Crystal record: In3AlAs2Bi2 (Fmm2)

This crystal was built from In3AlAs2Sb2 (Fmm2; itself made from InAs by substitution) by replacing Sb by Bi.

Method
r2SCAN: meta-GGA DFT (VASP), gave the structure
PBEsol: plane-wave DFT (VASP), relaxed for itself
PET-OMAD-S: machine-learned potential, relaxed for itself
MGGAC: meta-GGA DFT (VASP), at the r2SCAN geometry

Computing times, on virtual CPUs of a shared Intel Xeon server
Method | k-points | One run
r2SCAN (VASP) | 7×7×7 | 3.1 min on 6 CPUs
PBEsol (VASP) | 7×7×7 | 4.2 min on 2 CPUs
MGGAC (VASP) | 7×7×7 | 6.3 min on 2 CPUs
HSE06 (VASP) | 6×6×6 | 30 min on 16 CPUs
PET-OMAD-S | n/a | under 1 s on 1 CPU
One run is the wall time to compute the 8-atom cell from scratch, at fixed geometry with those k-points, plus any analysis of its bands, orbitals and charges, which differs between methods. HSE06 (VASP) takes its exact exchange from every second k-point along each axis.

Spin-orbit coupling is left out of the properties listed below, though the crystal holds Bi. MGGAC is a meta-GGA whose exchange comes from a model hole and depends on the kinetic energy density alone. The density of states is a broadened average over interpolated bands, and can be 20% or more from the value at the Fermi level itself.

Properties
Band gap (eV): r2SCAN gives 0.00, PBEsol gives 0.00, MGGAC gives 0.16
Formation energy (eV/atom): r2SCAN gives −0.206, PBEsol gives −0.050, PET-OMAD-S gives −0.052
Volume per atom (Å³): r2SCAN gives 31.58, PBEsol gives 31.25, PET-OMAD-S gives 31.24
Bulk modulus (GPa): PET-OMAD-S gives 45
Density of states at E_F (states/eV per atom): r2SCAN gives 0.02, PBEsol gives 0.03

It has no band gap in r2SCAN.

Stability
At 0 K, PET-OMAD-S finds no imaginary vibration in a supercell of 64 atoms.

Structure
{"space_group": "Fmm2 (No. 42)", "abc_angstrom": [8.885, 8.957, 12.698], "angles": [90, 90, 90], "sites": [["Al", "4a", 0, 0, 0.3582], ["As", "8d", 0.2395, 0, 0.2545], ["In", "4a", 0, 0, 0.8687], ["In", "8b", 0.25, 0.25, 0.1372], ["Bi", "8c", 0, 0.2344, 0.4949]]}